Relaxed structures: TaMo

One point defect at a time was put into TaMo: Mo vacancy (14-fold site); Mo-on-Ta antisite (next to 5 Mo and 9 Ta); O interstitial. The perfect cell has 32 atoms. Its lattice was held, and the atoms relaxed.

A neutral Mo vacancy (14-fold site) in TaMo (P4/nmm), 32-atom cell, relaxed in r2SCAN:
{"group": "I4mm", "cell": {"a": 6.418, "c": 25.912}, "sites": [["Mo", "2a", 0, 0, 0.4039], ["Mo", "2a", 0, 0, 0.7792], ["Mo", "2a", 0, 0, 0.9054], ["Mo", "4b", 0, 0.5, 0.278], ["Mo", "4b", 0, 0.5, 0.4035], ["Mo", "8c", 0.2496, 0.2496, 0.2223], ["Mo", "8c", 0.2499, 0.2499, 0.5958], ["Ta", "2a", 0, 0, 0.0352], ["Ta", "2a", 0, 0, 0.1579], ["Ta", "2a", 0, 0, 0.5339], ["Ta", "2a", 0, 0, 0.6569], ["Ta", "4b", 0, 0.5, 0.0343], ["Ta", "4b", 0, 0.5, 0.1572], ["Ta", "8c", 0.2479, 0.2479, 0.3425], ["Ta", "8c", 0.2494, 0.2494, 0.9651]]}

A neutral Mo vacancy (14-fold site) in TaMo (P4/nmm), 32-atom cell, relaxed in PBEsol:
{"group": "I4mm", "cell": {"a": 6.372, "c": 25.759}, "sites": [["Mo", "2a", 0, 0, 0.4041], ["Mo", "2a", 0, 0, 0.7794], ["Mo", "2a", 0, 0, 0.9052], ["Mo", "4b", 0, 0.5, 0.2781], ["Mo", "4b", 0, 0.5, 0.4036], ["Mo", "8c", 0.2495, 0.2495, 0.2222], ["Mo", "8c", 0.25, 0.25, 0.5957], ["Ta", "2a", 0, 0, 0.0349], ["Ta", "2a", 0, 0, 0.1582], ["Ta", "2a", 0, 0, 0.5337], ["Ta", "2a", 0, 0, 0.6572], ["Ta", "4b", 0, 0.5, 0.034], ["Ta", "4b", 0, 0.5, 0.1573], ["Ta", "8c", 0.2479, 0.2479, 0.3424], ["Ta", "8c", 0.2494, 0.2494, 0.9653]]}

A neutral Mo-on-Ta antisite (next to 5 Mo and 9 Ta) in TaMo (P4/nmm), 32-atom cell, relaxed in r2SCAN:
{"group": "I4mm", "cell": {"a": 6.418, "c": 25.912}, "sites": [["Mo", "2a", 0, 0, 0.0334], ["Mo", "2a", 0, 0, 0.2788], ["Mo", "2a", 0, 0, 0.4055], ["Mo", "2a", 0, 0, 0.7787], ["Mo", "2a", 0, 0, 0.9048], ["Mo", "4b", 0, 0.5, 0.2786], ["Mo", "4b", 0, 0.5, 0.4054], ["Mo", "8c", 0.2482, 0.2482, 0.0944], ["Mo", "8c", 0.25, 0.25, 0.7211], ["Ta", "2a", 0, 0, 0.1568], ["Ta", "2a", 0, 0, 0.5345], ["Ta", "2a", 0, 0, 0.6567], ["Ta", "4b", 0, 0.5, 0.0344], ["Ta", "4b", 0, 0.5, 0.1563], ["Ta", "8c", 0.2483, 0.2483, 0.9664], ["Ta", "8c", 0.2498, 0.2498, 0.3435]]}

A neutral Mo-on-Ta antisite (next to 5 Mo and 9 Ta) in TaMo (P4/nmm), 32-atom cell, relaxed in PBEsol:
{"group": "I4mm", "cell": {"a": 6.372, "c": 25.759}, "sites": [["Mo", "2a", 0, 0, 0.0332], ["Mo", "2a", 0, 0, 0.279], ["Mo", "2a", 0, 0, 0.4054], ["Mo", "2a", 0, 0, 0.7789], ["Mo", "2a", 0, 0, 0.9049], ["Mo", "4b", 0, 0.5, 0.2788], ["Mo", "4b", 0, 0.5, 0.4053], ["Mo", "8c", 0.2483, 0.2483, 0.0944], ["Mo", "8c", 0.25, 0.25, 0.7209], ["Ta", "2a", 0, 0, 0.1568], ["Ta", "2a", 0, 0, 0.5342], ["Ta", "2a", 0, 0, 0.6568], ["Ta", "4b", 0, 0.5, 0.0341], ["Ta", "4b", 0, 0.5, 0.1564], ["Ta", "8c", 0.2485, 0.2485, 0.9667], ["Ta", "8c", 0.2499, 0.2499, 0.3434]]}

A neutral O interstitial in TaMo (P4/nmm), 32-atom cell, relaxed in r2SCAN:
{"group": "I-4m2", "cell": {"a": 6.418, "c": 25.912}, "sites": [["Mo", "8i", 0, 0.246, 0.3473], ["Mo", "8i", 0, 0.25, 0.9715], ["Mo", "8i", 0, 0.2506, 0.4717], ["Mo", "8i", 0, 0.2534, 0.8475], ["O", "2c", 0, 0.5, 0.25], ["Ta", "8i", 0, 0.23, 0.2128], ["Ta", "8i", 0, 0.248, 0.5926], ["Ta", "8i", 0, 0.2501, 0.0925], ["Ta", "8i", 0, 0.2502, 0.715]]}

A neutral O interstitial in TaMo (P4/nmm), 32-atom cell, relaxed in PBEsol:
{"group": "I-4m2", "cell": {"a": 6.372, "c": 25.759}, "sites": [["Mo", "8i", 0, 0.2459, 0.3473], ["Mo", "8i", 0, 0.25, 0.9714], ["Mo", "8i", 0, 0.2505, 0.4715], ["Mo", "8i", 0, 0.2539, 0.8477], ["O", "2c", 0, 0.5, 0.25], ["Ta", "8i", 0, 0.2303, 0.2126], ["Ta", "8i", 0, 0.2484, 0.5924], ["Ta", "8i", 0, 0.2502, 0.0923], ["Ta", "8i", 0, 0.2503, 0.7152]]}
